Relaxed structures: GeFe2O4

One point defect at a time was put into GeFe2O4: O vacancy; Fe vacancy; Ge vacancy. The perfect cell has 28 atoms. Its lattice was held, and the atoms relaxed.

A neutral O vacancy in GeFe2O4 (Fd-3m), 28-atom cell, spin-polarized, relaxed in PBEsol (VASP):
27
Lattice="-4.1711 0 4.1711 -4.1711 0 -4.1711 0 -8.3422 0" pbc="T T T"
Ge -4.155 -8.307 -4.155
Fe -5.008 -5.188 -3.182
Fe -3.199 -3.416 -3.199
O -5.162 -7.271 -3.086
O -3.142 -1.051 -3.142
Ge -2.217 -6.065 -2.217
O -3.171 -3.173 -1.087
Fe -1.068 -3.093 -1.068
O -5.236 -1.095 -1.065
Fe -3.131 -1.011 -1.081
O -7.257 -7.271 -0.991
O -3.044 -7.271 -1.039
O -5.216 -5.234 -1.045
O -1.04 -5.175 -1.04
O -1.013 -1.015 -1.013
Fe -5.085 -7.4 -0.914
Fe -7.353 -5.188 -0.837
Ge -4.166 -4.212 0.005
Fe -3.165 -7.25 1.006
O -5.258 -3.173 1
O -1.087 -3.124 1.011
Fe -5.252 -1.011 1.04
O -3.138 -1.043 1.033
O -5.21 -7.271 1.127
O -3.117 -5.207 1.054
Ge -2.108 -2.097 2.063
O -3.16 -3.124 3.085

A neutral Fe vacancy in GeFe2O4 (Fd-3m), 28-atom cell, spin-polarized, relaxed in PBEsol (VASP):
{"group": "P2/m", "cell": {"a": 5.899, "b": 5.899, "c": 8.342, "beta": 90.0}, "sites": [["Fe", "1a", 0, 0, 0], ["Fe", "1f", 0, 0.5, 0.5], ["Fe", "1h", 0.5, 0.5, 0.5], ["Fe", "4o", 0.2625, 0.2336, 0.7672], ["Ge", "2m", 0.2493, 0, 0.3819], ["Ge", "2n", 0.2388, 0.5, 0.1249], ["O", "2m", 0.003, 0, 0.2553], ["O", "2m", 0.4995, 0, 0.2677], ["O", "2n", 0.0077, 0.5, 0.7449], ["O", "2n", 0.4905, 0.5, 0.2492], ["O", "4o", 0.2362, 0.256, 0.0022], ["O", "4o", 0.2474, 0.2506, 0.5052]]}

A neutral Ge vacancy in GeFe2O4 (Fd-3m), 28-atom cell, spin-polarized, relaxed in PBEsol (VASP):
{"group": "P-4m2", "cell": {"a": 5.899, "c": 8.342}, "sites": [["Fe", "4j", 0, 0.2642, 0.6252], ["Fe", "4k", 0.2567, 0.5, 0.876], ["Ge", "1a", 0, 0, 0], ["Ge", "2g", 0, 0.5, 0.257], ["O", "4j", 0, 0.2414, 0.3728], ["O", "4j", 0, 0.2497, 0.8811], ["O", "4k", 0.2201, 0.5, 0.644], ["O", "4k", 0.2442, 0.5, 0.127]]}
